Relaxed structures: SiP

In SiP, every Si atom was replaced by Ge or Pb. Each began in the structure of SiP, and the atoms and the lattice relaxed within its symmetry.

PbP (P-3m1), unstable to distortion according to a learned potential, relaxed in r2SCAN+D3(BJ) (VASP):
{"group": "P-3m1", "cell": {"a": 3.361, "c": 9.716}, "sites": [["P", "2d", "1/3", "2/3", 0.4389], ["Pb", "2c", 0, 0, 0.1666]]}
